Relaxed structures: Ta5W3

In Ta5W3, one Ta atom in 20 (site 3 of 3) was replaced by Sc, Zr or Pb. All runs used one cell of 32 atoms, in which the atoms and the lattice relaxed.

Ta5W3 (P4/mmm), relaxed in BEEF-vdW (VASP):
{"group": "P4/mmm", "cell": {"a": 3.261, "c": 13.109}, "sites": [["Ta", "1a", 0, 0, 0], ["Ta", "2g", 0, 0, 0.2446], ["Ta", "2h", 0.5, 0.5, 0.3784], ["W", "1b", 0, 0, 0.5], ["W", "2h", 0.5, 0.5, 0.1246]]}

Ta5W3 (P4/mmm), relaxed in HSE06 (our DFT code):
{"group": "P4/mmm", "cell": {"a": 3.24, "c": 13.032}, "sites": [["Ta", "1a", 0, 0, 0], ["Ta", "2g", 0, 0, 0.2434], ["Ta", "2h", 0.5, 0.5, 0.3792], ["W", "1b", 0, 0, 0.5], ["W", "2h", 0.5, 0.5, 0.1246]]}

Sc substituting for Ta (site 3 of 3) in Ta5W3 (P4/mmm), 1 in 20, relaxed in r2SCAN (our DFT code):
{"group": "I4mm", "cell": {"a": 6.5, "c": 26.067}, "sites": [["Sc", "2a", 0, 0, 0.4391], ["Ta", "2a", 0, 0, 0.0614], ["Ta", "2a", 0, 0, 0.5601], ["Ta", "2a", 0, 0, 0.9393], ["Ta", "4b", 0, 0.5, 0.0611], ["Ta", "4b", 0, 0.5, 0.44], ["Ta", "8c", 0.2477, 0.2477, 0.871], ["Ta", "8c", 0.2496, 0.2496, 0.6279], ["Ta", "8c", 0.2498, 0.2498, 0.2497], ["W", "2a", 0, 0, 0.1878], ["W", "2a", 0, 0, 0.3126], ["W", "2a", 0, 0, 0.6874], ["W", "2a", 0, 0, 0.8116], ["W", "4b", 0, 0.5, 0.1876], ["W", "4b", 0, 0.5, 0.312], ["W", "8c", 0.247, 0.247, 0.0011]]}

Sc substituting for Ta (site 3 of 3) in Ta5W3 (P4/mmm), 1 in 20, relaxed in PBEsol (our DFT code):
{"group": "I4mm", "cell": {"a": 6.457, "c": 25.91}, "sites": [["Sc", "2a", 0, 0, 0.4391], ["Ta", "2a", 0, 0, 0.0614], ["Ta", "2a", 0, 0, 0.5602], ["Ta", "2a", 0, 0, 0.9391], ["Ta", "4b", 0, 0.5, 0.0613], ["Ta", "4b", 0, 0.5, 0.4397], ["Ta", "8c", 0.2478, 0.2478, 0.8714], ["Ta", "8c", 0.2495, 0.2495, 0.6277], ["Ta", "8c", 0.2498, 0.2498, 0.2497], ["W", "2a", 0, 0, 0.1877], ["W", "2a", 0, 0, 0.3126], ["W", "2a", 0, 0, 0.6874], ["W", "2a", 0, 0, 0.8118], ["W", "4b", 0, 0.5, 0.1876], ["W", "4b", 0, 0.5, 0.3121], ["W", "8c", 0.2472, 0.2472, 0.001]]}

Sc substituting for Ta (site 3 of 3) in Ta5W3 (P4/mmm), 1 in 20, relaxed in BEEF-vdW (VASP):
{"group": "I4mm", "cell": {"a": 6.537, "c": 26.22}, "sites": [["Sc", "2a", 0, 0, 0.4391], ["Ta", "2a", 0, 0, 0.0615], ["Ta", "2a", 0, 0, 0.5603], ["Ta", "2a", 0, 0, 0.9391], ["Ta", "4b", 0, 0.5, 0.0613], ["Ta", "4b", 0, 0.5, 0.4397], ["Ta", "8c", 0.2479, 0.2479, 0.8713], ["Ta", "8c", 0.2496, 0.2496, 0.6278], ["Ta", "8c", 0.2498, 0.2498, 0.2497], ["W", "2a", 0, 0, 0.1878], ["W", "2a", 0, 0, 0.3125], ["W", "2a", 0, 0, 0.6875], ["W", "2a", 0, 0, 0.8117], ["W", "4b", 0, 0.5, 0.1877], ["W", "4b", 0, 0.5, 0.312], ["W", "8c", 0.2472, 0.2472, 0.001]]}

Sc substituting for Ta (site 3 of 3) in Ta5W3 (P4/mmm), 1 in 20, relaxed in r2SCAN+SOC (our DFT code):
{"group": "I4mm", "cell": {"a": 6.498, "c": 26.082}, "sites": [["Sc", "2a", 0, 0, 0.439], ["Ta", "2a", 0, 0, 0.0615], ["Ta", "2a", 0, 0, 0.5603], ["Ta", "2a", 0, 0, 0.9393], ["Ta", "4b", 0, 0.5, 0.0611], ["Ta", "4b", 0, 0.5, 0.44], ["Ta", "8c", 0.2477, 0.2477, 0.871], ["Ta", "8c", 0.2496, 0.2496, 0.6279], ["Ta", "8c", 0.2498, 0.2498, 0.2497], ["W", "2a", 0, 0, 0.1878], ["W", "2a", 0, 0, 0.3125], ["W", "2a", 0, 0, 0.6875], ["W", "2a", 0, 0, 0.8115], ["W", "4b", 0, 0.5, 0.1876], ["W", "4b", 0, 0.5, 0.312], ["W", "8c", 0.2469, 0.2469, 0.0011]]}

Sc substituting for Ta (site 3 of 3) in Ta5W3 (P4/mmm), 1 in 20, relaxed in HSE06 (our DFT code):
{"group": "I4mm", "cell": {"a": 6.502, "c": 26.051}, "sites": [["Sc", "2a", 0, 0, 0.4391], ["Ta", "2a", 0, 0, 0.0616], ["Ta", "2a", 0, 0, 0.5599], ["Ta", "2a", 0, 0, 0.9396], ["Ta", "4b", 0, 0.5, 0.0609], ["Ta", "4b", 0, 0.5, 0.4405], ["Ta", "8c", 0.2476, 0.2476, 0.8704], ["Ta", "8c", 0.2496, 0.2496, 0.6283], ["Ta", "8c", 0.2498, 0.2498, 0.2496], ["W", "2a", 0, 0, 0.1879], ["W", "2a", 0, 0, 0.3129], ["W", "2a", 0, 0, 0.6874], ["W", "2a", 0, 0, 0.8115], ["W", "4b", 0, 0.5, 0.1876], ["W", "4b", 0, 0.5, 0.312], ["W", "8c", 0.247, 0.247, 0.0011]]}

Zr substituting for Ta (site 3 of 3) in Ta5W3 (P4/mmm), 1 in 20, relaxed in r2SCAN (our DFT code):
{"group": "I4mm", "cell": {"a": 6.498, "c": 26.11}, "sites": [["Ta", "2a", 0, 0, 0.061], ["Ta", "2a", 0, 0, 0.5611], ["Ta", "2a", 0, 0, 0.9394], ["Ta", "4b", 0, 0.5, 0.061], ["Ta", "4b", 0, 0.5, 0.4396], ["Ta", "8c", 0.2479, 0.2479, 0.8711], ["Ta", "8c", 0.2499, 0.2499, 0.2497], ["Ta", "8c", 0.2499, 0.2499, 0.6281], ["W", "2a", 0, 0, 0.1877], ["W", "2a", 0, 0, 0.3118], ["W", "2a", 0, 0, 0.6876], ["W", "2a", 0, 0, 0.8118], ["W", "4b", 0, 0.5, 0.1876], ["W", "4b", 0, 0.5, 0.3119], ["W", "8c", 0.2476, 0.2476, 0.0012], ["Zr", "2a", 0, 0, 0.4391]]}

Zr substituting for Ta (site 3 of 3) in Ta5W3 (P4/mmm), 1 in 20, relaxed in PBEsol (our DFT code):
{"group": "I4mm", "cell": {"a": 6.454, "c": 25.963}, "sites": [["Ta", "2a", 0, 0, 0.0611], ["Ta", "2a", 0, 0, 0.5612], ["Ta", "2a", 0, 0, 0.9393], ["Ta", "4b", 0, 0.5, 0.0612], ["Ta", "4b", 0, 0.5, 0.4394], ["Ta", "8c", 0.2481, 0.2481, 0.8715], ["Ta", "8c", 0.2499, 0.2499, 0.6278], ["Ta", "8c", 0.2499, 0.2499, 0.2497], ["W", "2a", 0, 0, 0.1876], ["W", "2a", 0, 0, 0.3118], ["W", "2a", 0, 0, 0.6876], ["W", "2a", 0, 0, 0.8119], ["W", "4b", 0, 0.5, 0.1876], ["W", "4b", 0, 0.5, 0.312], ["W", "8c", 0.2479, 0.2479, 0.0011], ["Zr", "2a", 0, 0, 0.4389]]}

Zr substituting for Ta (site 3 of 3) in Ta5W3 (P4/mmm), 1 in 20, relaxed in BEEF-vdW (VASP):
{"group": "I4mm", "cell": {"a": 6.536, "c": 26.271}, "sites": [["Ta", "2a", 0, 0, 0.0612], ["Ta", "2a", 0, 0, 0.5612], ["Ta", "2a", 0, 0, 0.9393], ["Ta", "4b", 0, 0.5, 0.0612], ["Ta", "4b", 0, 0.5, 0.4394], ["Ta", "8c", 0.2479, 0.2479, 0.8713], ["Ta", "8c", 0.2499, 0.2499, 0.628], ["Ta", "8c", 0.2499, 0.2499, 0.2497], ["W", "2a", 0, 0, 0.1877], ["W", "2a", 0, 0, 0.3118], ["W", "2a", 0, 0, 0.6876], ["W", "2a", 0, 0, 0.8117], ["W", "4b", 0, 0.5, 0.1877], ["W", "4b", 0, 0.5, 0.3119], ["W", "8c", 0.2477, 0.2477, 0.0012], ["Zr", "2a", 0, 0, 0.439]]}

Zr substituting for Ta (site 3 of 3) in Ta5W3 (P4/mmm), 1 in 20, relaxed in r2SCAN+SOC (our DFT code):
{"group": "I4mm", "cell": {"a": 6.497, "c": 26.119}, "sites": [["Ta", "2a", 0, 0, 0.061], ["Ta", "2a", 0, 0, 0.5611], ["Ta", "2a", 0, 0, 0.9394], ["Ta", "4b", 0, 0.5, 0.061], ["Ta", "4b", 0, 0.5, 0.4396], ["Ta", "8c", 0.2478, 0.2478, 0.871], ["Ta", "8c", 0.2499, 0.2499, 0.6281], ["Ta", "8c", 0.2499, 0.2499, 0.2496], ["W", "2a", 0, 0, 0.1877], ["W", "2a", 0, 0, 0.3117], ["W", "2a", 0, 0, 0.6876], ["W", "2a", 0, 0, 0.8117], ["W", "4b", 0, 0.5, 0.1877], ["W", "4b", 0, 0.5, 0.3118], ["W", "8c", 0.2475, 0.2475, 0.0013], ["Zr", "2a", 0, 0, 0.4391]]}

Zr substituting for Ta (site 3 of 3) in Ta5W3 (P4/mmm), 1 in 20, relaxed in HSE06 (our DFT code):
{"group": "I4mm", "cell": {"a": 6.498, "c": 26.094}, "sites": [["Ta", "2a", 0, 0, 0.0608], ["Ta", "2a", 0, 0, 0.5608], ["Ta", "2a", 0, 0, 0.9396], ["Ta", "4b", 0, 0.5, 0.0608], ["Ta", "4b", 0, 0.5, 0.44], ["Ta", "8c", 0.2478, 0.2478, 0.8706], ["Ta", "8c", 0.2499, 0.2499, 0.2496], ["Ta", "8c", 0.2499, 0.2499, 0.6285], ["W", "2a", 0, 0, 0.1877], ["W", "2a", 0, 0, 0.3119], ["W", "2a", 0, 0, 0.6875], ["W", "2a", 0, 0, 0.8117], ["W", "4b", 0, 0.5, 0.1876], ["W", "4b", 0, 0.5, 0.3118], ["W", "8c", 0.2476, 0.2476, 0.0012], ["Zr", "2a", 0, 0, 0.4394]]}

Pb substituting for Ta (site 3 of 3) in Ta5W3 (P4/mmm), 1 in 20, relaxed in r2SCAN (our DFT code):
{"group": "I4mm", "cell": {"a": 6.501, "c": 26.149}, "sites": [["Pb", "2a", 0, 0, 0.4382], ["Ta", "2a", 0, 0, 0.0635], ["Ta", "2a", 0, 0, 0.561], ["Ta", "2a", 0, 0, 0.9393], ["Ta", "4b", 0, 0.5, 0.0615], ["Ta", "4b", 0, 0.5, 0.4399], ["Ta", "8c", 0.2466, 0.2466, 0.8706], ["Ta", "8c", 0.2496, 0.2496, 0.6278], ["Ta", "8c", 0.25, 0.25, 0.7498], ["W", "2a", 0, 0, 0.1879], ["W", "2a", 0, 0, 0.3117], ["W", "2a", 0, 0, 0.6875], ["W", "2a", 0, 0, 0.8104], ["W", "4b", 0, 0.5, 0.1877], ["W", "4b", 0, 0.5, 0.3123], ["W", "8c", 0.2456, 0.2456, 0.0013]]}

Pb substituting for Ta (site 3 of 3) in Ta5W3 (P4/mmm), 1 in 20, relaxed in PBEsol (our DFT code):
{"group": "I4mm", "cell": {"a": 6.458, "c": 26.023}, "sites": [["Pb", "2a", 0, 0, 0.4384], ["Ta", "2a", 0, 0, 0.0637], ["Ta", "2a", 0, 0, 0.5611], ["Ta", "2a", 0, 0, 0.9391], ["Ta", "4b", 0, 0.5, 0.0617], ["Ta", "4b", 0, 0.5, 0.4397], ["Ta", "8c", 0.2465, 0.2465, 0.8709], ["Ta", "8c", 0.2494, 0.2494, 0.6275], ["Ta", "8c", 0.2499, 0.2499, 0.2497], ["W", "2a", 0, 0, 0.1881], ["W", "2a", 0, 0, 0.3115], ["W", "2a", 0, 0, 0.6873], ["W", "2a", 0, 0, 0.8103], ["W", "4b", 0, 0.5, 0.1876], ["W", "4b", 0, 0.5, 0.3121], ["W", "8c", 0.2451, 0.2451, 0.0014]]}

Pb substituting for Ta (site 3 of 3) in Ta5W3 (P4/mmm), 1 in 20, relaxed in BEEF-vdW (VASP):
{"group": "I4mm", "cell": {"a": 6.54, "c": 26.321}, "sites": [["Pb", "2a", 0, 0, 0.4382], ["Ta", "2a", 0, 0, 0.0635], ["Ta", "2a", 0, 0, 0.5612], ["Ta", "2a", 0, 0, 0.9391], ["Ta", "4b", 0, 0.5, 0.0617], ["Ta", "4b", 0, 0.5, 0.4398], ["Ta", "8c", 0.2463, 0.2463, 0.8707], ["Ta", "8c", 0.2495, 0.2495, 0.6276], ["Ta", "8c", 0.25, 0.25, 0.2497], ["W", "2a", 0, 0, 0.1879], ["W", "2a", 0, 0, 0.3115], ["W", "2a", 0, 0, 0.6876], ["W", "2a", 0, 0, 0.8104], ["W", "4b", 0, 0.5, 0.1877], ["W", "4b", 0, 0.5, 0.3121], ["W", "8c", 0.2452, 0.2452, 0.0015]]}

Pb substituting for Ta (site 3 of 3) in Ta5W3 (P4/mmm), 1 in 20, relaxed in r2SCAN+SOC (our DFT code):
{"group": "I4mm", "cell": {"a": 6.5, "c": 26.153}, "sites": [["Pb", "2a", 0, 0, 0.4381], ["Ta", "2a", 0, 0, 0.0635], ["Ta", "2a", 0, 0, 0.561], ["Ta", "2a", 0, 0, 0.9393], ["Ta", "4b", 0, 0.5, 0.0614], ["Ta", "4b", 0, 0.5, 0.4399], ["Ta", "8c", 0.2465, 0.2465, 0.8707], ["Ta", "8c", 0.2496, 0.2496, 0.6278], ["Ta", "8c", 0.25, 0.25, 0.2498], ["W", "2a", 0, 0, 0.1878], ["W", "2a", 0, 0, 0.3116], ["W", "2a", 0, 0, 0.6877], ["W", "2a", 0, 0, 0.8104], ["W", "4b", 0, 0.5, 0.1877], ["W", "4b", 0, 0.5, 0.3122], ["W", "8c", 0.2456, 0.2456, 0.0013]]}

Pb substituting for Ta (site 3 of 3) in Ta5W3 (P4/mmm), 1 in 20, relaxed in HSE06 (our DFT code):
{"group": "I4mm", "cell": {"a": 6.502, "c": 26.116}, "sites": [["Pb", "2a", 0, 0, 0.4379], ["Ta", "2a", 0, 0, 0.0636], ["Ta", "2a", 0, 0, 0.5608], ["Ta", "2a", 0, 0, 0.9396], ["Ta", "4b", 0, 0.5, 0.0612], ["Ta", "4b", 0, 0.5, 0.4401], ["Ta", "8c", 0.2464, 0.2464, 0.8702], ["Ta", "8c", 0.2496, 0.2496, 0.6281], ["Ta", "8c", 0.25, 0.25, 0.2498], ["W", "2a", 0, 0, 0.1877], ["W", "2a", 0, 0, 0.312], ["W", "2a", 0, 0, 0.6879], ["W", "2a", 0, 0, 0.8106], ["W", "4b", 0, 0.5, 0.1877], ["W", "4b", 0, 0.5, 0.3124], ["W", "8c", 0.2462, 0.2462, 0.001]]}
